Relaxed structures: NbSiC2

One point defect at a time was put into NbSiC2: C vacancy (next to 3 Nb and 1 Si); Si vacancy; Nb vacancy. The perfect cell has 32 atoms. Its lattice was held, and the atoms relaxed.

A neutral C vacancy (next to 3 Nb and 1 Si) in NbSiC2 (P63mc), 32-atom cell, relaxed in PBE (GPAW):
{"group": "P3m1", "cell": {"a": 6.415, "c": 11.129}, "sites": [["C", "1a", 0, 0, 0.0209], ["C", "1b", "1/3", "2/3", 0.738], ["C", "1c", "2/3", "1/3", 0.241], ["C", "3d", 0.0105, 0.5053, 0.5089], ["C", "3d", 0.1683, 0.3366, 0.2418], ["C", "3d", 0.3373, 0.1687, 0.737], ["C", "3d", 0.5007, 0.0014, 0.0135], ["Nb", "1b", "1/3", "2/3", 0.9326], ["Nb", "1c", "2/3", "1/3", 0.4349], ["Nb", "3d", 0.1511, 0.3022, 0.4366], ["Nb", "3d", 0.3275, 0.1637, 0.9331], ["Si", "1a", 0, 0, 0.1975], ["Si", "1a", 0, 0, 0.6921], ["Si", "3d", 0.0011, 0.5005, 0.1899], ["Si", "3d", 0.0012, 0.5006, 0.685]]}

A neutral Nb vacancy in NbSiC2 (P63mc), 32-atom cell, relaxed in PBE (GPAW):
{"group": "P3m1", "cell": {"a": 6.415, "c": 11.129}, "sites": [["C", "1a", 0, 0, 0.7294], ["C", "1b", "1/3", "2/3", 0.2439], ["C", "1c", "2/3", "1/3", 0.0175], ["C", "1c", "2/3", "1/3", 0.5163], ["C", "3d", 0.0023, 0.5012, 0.7396], ["C", "3d", 0.1647, 0.3293, 0.5118], ["C", "3d", 0.1765, 0.3529, 0.015], ["C", "3d", 0.3316, 0.1658, 0.2386], ["Nb", "1b", "1/3", "2/3", 0.4349], ["Nb", "3d", 0.0012, 0.5006, 0.9373], ["Nb", "3d", 0.337, 0.1685, 0.4312], ["Si", "1c", "2/3", "1/3", 0.1909], ["Si", "1c", "2/3", "1/3", 0.6923], ["Si", "3d", 0.164, 0.328, 0.6919], ["Si", "3d", 0.1675, 0.335, 0.1843]]}
